Relaxed structures: SrCuInS3

A uniaxial stress strained SrCuInS3 along [001]. Positive strain is tensile. Indices refer to the conventional cell of the ordered crystal (Cmcm). The atoms and the rest of the lattice relaxed, so that the only stress is the imposed one.

SrCuInS3 (Cmcm), relaxed in r2SCAN (VASP):
{"group": "Cmcm", "cell": {"a": 3.887, "b": 12.733, "c": 10.113}, "sites": [["Cu", "4c", 0, 0.4658, 0.25], ["In", "4a", 0, 0, 0], ["S", "4c", 0, 0.0722, 0.25], ["S", "8f", 0, 0.3659, 0.0571], ["Sr", "4c", 0, 0.2516, 0.75]]}

SrCuInS3 (Cmcm), -0.5% uniaxial strain along [001], relaxed in r2SCAN (VASP):
{"group": "Cmcm", "cell": {"a": 3.889, "b": 12.758, "c": 10.064}, "sites": [["Cu", "4c", 0, 0.4659, 0.25], ["In", "4a", 0, 0, 0], ["S", "4c", 0, 0.0723, 0.25], ["S", "8f", 0, 0.3658, 0.0567], ["Sr", "4c", 0, 0.2517, 0.75]]}

SrCuInS3 (Cmcm), -0.5% uniaxial strain along [001], relaxed in PBEsol (VASP):
{"group": "Cmcm", "cell": {"a": 3.86, "b": 12.534, "c": 9.985}, "sites": [["Cu", "4c", 0, 0.4657, 0.25], ["In", "4a", 0, 0, 0], ["S", "4c", 0, 0.0722, 0.25], ["S", "8f", 0, 0.3633, 0.0559], ["Sr", "4c", 0, 0.251, 0.75]]}

SrCuInS3 (Cmcm), -1% uniaxial strain along [001], relaxed in r2SCAN (VASP):
{"group": "Cmcm", "cell": {"a": 3.892, "b": 12.783, "c": 10.013}, "sites": [["Cu", "4c", 0, 0.4661, 0.25], ["In", "4a", 0, 0, 0], ["S", "4c", 0, 0.0724, 0.25], ["S", "8f", 0, 0.3657, 0.0563], ["Sr", "4c", 0, 0.2517, 0.75]]}

SrCuInS3 (Cmcm), -1% uniaxial strain along [001], relaxed in PBEsol (VASP):
{"group": "Cmcm", "cell": {"a": 3.862, "b": 12.559, "c": 9.935}, "sites": [["Cu", "4c", 0, 0.4661, 0.25], ["In", "4a", 0, 0, 0], ["S", "4c", 0, 0.0725, 0.25], ["S", "8f", 0, 0.3633, 0.0556], ["Sr", "4c", 0, 0.2508, 0.75]]}

SrCuInS3 (Cmcm), -1.5% uniaxial strain along [001], relaxed in r2SCAN (VASP):
{"group": "Cmcm", "cell": {"a": 3.895, "b": 12.806, "c": 9.963}, "sites": [["Cu", "4c", 0, 0.4662, 0.25], ["In", "4a", 0, 0, 0], ["S", "4c", 0, 0.0726, 0.25], ["S", "8f", 0, 0.3656, 0.0559], ["Sr", "4c", 0, 0.2517, 0.75]]}

SrCuInS3 (Cmcm), -1.5% uniaxial strain along [001], relaxed in PBEsol (VASP):
{"group": "Cmcm", "cell": {"a": 3.864, "b": 12.588, "c": 9.885}, "sites": [["Cu", "4c", 0, 0.4666, 0.25], ["In", "4a", 0, 0, 0], ["S", "4c", 0, 0.0729, 0.25], ["S", "8f", 0, 0.3632, 0.0552], ["Sr", "4c", 0, 0.2507, 0.75]]}

SrCuInS3 (Cmcm), -1.5% uniaxial strain along [001], other dimensions held, relaxed in r2SCAN (VASP):
{"group": "Cmcm", "cell": {"a": 3.887, "b": 12.732, "c": 9.963}, "sites": [["Cu", "4c", 0, 0.4662, 0.25], ["In", "4a", 0, 0, 0], ["S", "4c", 0, 0.0725, 0.25], ["S", "8f", 0, 0.365, 0.0558], ["Sr", "4c", 0, 0.2515, 0.75]]}

SrCuInS3 (Cmcm), -1.5% uniaxial strain along [001], other dimensions held, relaxed in PBEsol (VASP):
{"group": "Cmcm", "cell": {"a": 3.858, "b": 12.504, "c": 9.885}, "sites": [["Cu", "4c", 0, 0.4661, 0.25], ["In", "4a", 0, 0, 0], ["S", "4c", 0, 0.0726, 0.25], ["S", "8f", 0, 0.3625, 0.0549], ["Sr", "4c", 0, 0.2506, 0.75]]}
